Relaxed structures: BaCa

Films of BaCa were cut with (001), (100), (110) or (101) faces. Each has the bulk's composition, and bare surfaces. Indices refer to the conventional cell of the ordered crystal (P4/nmm). On the cubic axes of the simpler crystal in which Ca and Ba aren't told apart, (001) is of the type {100}, (100) is of the type {100}, (110) is of the type {110} and (101) is of the type {210}. The in-plane lattice was held at the bulk's, and all atoms relaxed.

BaCa (P4/nmm), relaxed in r2SCAN:
{"group": "P4/nmm", "origin": 2, "cell": {"a": 4.833, "c": 9.186}, "sites": [["Ba", "2c", 0.25, 0.25, 0.8524], ["Ca", "2c", 0.25, 0.25, 0.3962]]}

BaCa (P4/nmm), relaxed in PBEsol:
{"group": "P4/nmm", "origin": 2, "cell": {"a": 4.666, "c": 8.983}, "sites": [["Ba", "2c", 0.25, 0.25, 0.8548], ["Ca", "2c", 0.25, 0.25, 0.3949]]}

The (001) surface of BaCa (P4/nmm), 9.0 Å film, relaxed in r2SCAN:
4
Lattice="4.8325 0 0 0 4.8325 0 0 0 19.3727" pbc="T T F"
Ba 2.416 0 6.36
Ca 0 2.416 8.783
Ca 2.416 0 10.59
Ba 0 2.416 13.012

The (001) surface of BaCa (P4/nmm), 9.0 Å film, relaxed in PBEsol:
4
Lattice="4.6657 0 0 0 4.6657 0 0 0 19.3727" pbc="T T F"
Ba 2.333 0 6.412
Ca 0 2.333 8.799
Ca 2.333 0 10.574
Ba 0 2.333 12.961

The (100) surface of BaCa (P4/nmm), 9.3 Å film, relaxed in r2SCAN:
8
Lattice="4.8325 0 0 0 9.1861 0 0 0 19.9984" pbc="T T F"
Ba 2.416 1.243 6.247
Ca 2.416 5.66 6.515
Ca 0 3.602 8.806
Ba 0 7.883 8.92
Ba 2.416 1.303 11.078
Ca 2.416 5.585 11.193
Ca 0 3.526 13.483
Ba 0 7.943 13.751

The (100) surface of BaCa (P4/nmm), 9.3 Å film, relaxed in PBEsol:
8
Lattice="4.6657 0 0 0 8.9829 0 0 0 19.9984" pbc="T T F"
Ba 2.333 1.202 6.378
Ca 2.333 5.55 6.597
Ca 0 3.528 8.848
Ba 0 7.711 8.968
Ba 2.333 1.272 11.03
Ca 2.333 5.455 11.15
Ca 0 3.432 13.402
Ba 0 7.781 13.62

The (110) surface of BaCa (P4/nmm), 9.9 Å film, relaxed in r2SCAN:
12
Lattice="9.1861 0 0 0 6.8343 0 0 0 19.5982" pbc="T T F"
Ba 1.297 1.709 6.281
Ba 7.889 5.126 6.281
Ca 5.629 1.709 6.765
Ca 3.557 5.126 6.765
Ca 3.458 1.709 9.799
Ba 8.07 1.709 9.799
Ba 1.117 5.126 9.799
Ca 5.728 5.126 9.799
Ca 5.629 1.709 12.833
Ca 3.557 5.126 12.833
Ba 1.297 1.709 13.317
Ba 7.889 5.126 13.317

The (110) surface of BaCa (P4/nmm), 9.9 Å film, relaxed in PBEsol:
12
Lattice="8.9829 0 0 0 6.5983 0 0 0 19.5982" pbc="T T F"
Ba 1.256 1.65 6.413
Ba 7.727 4.949 6.413
Ca 5.497 1.65 6.823
Ca 3.486 4.949 6.823
Ca 3.38 1.65 9.799
Ba 7.874 1.65 9.799
Ba 1.109 4.949 9.799
Ca 5.603 4.949 9.799
Ca 5.497 1.65 12.775
Ca 3.486 4.949 12.775
Ba 1.256 1.65 13.185
Ba 7.727 4.949 13.185

The (101) surface of BaCa (P4/nmm), 8.3 Å film, relaxed in r2SCAN:
8
Lattice="10.3796 0 0 0 4.8325 0 0 0 20.0805" pbc="T T F"
Ca 3.308 2.416 6.802
Ba 0.067 0 7.278
Ba 6.963 2.416 8.435
Ca 3.869 0 9.716
Ca 0.997 2.416 10.364
Ba 8.282 0 11.645
Ba 4.8 2.416 12.802
Ca 1.558 0 13.279

The (101) surface of BaCa (P4/nmm), 8.3 Å film, relaxed in PBEsol:
8
Lattice="10.1224 0 0 0 4.6657 0 0 0 20.0805" pbc="T T F"
Ca 3.182 2.333 6.876
Ba 10.115 0 7.333
Ba 6.776 2.333 8.489
Ca 3.774 0 9.746
Ca 0.972 2.333 10.335
Ba 8.092 0 11.592
Ba 4.753 2.333 12.748
Ca 1.564 0 13.204
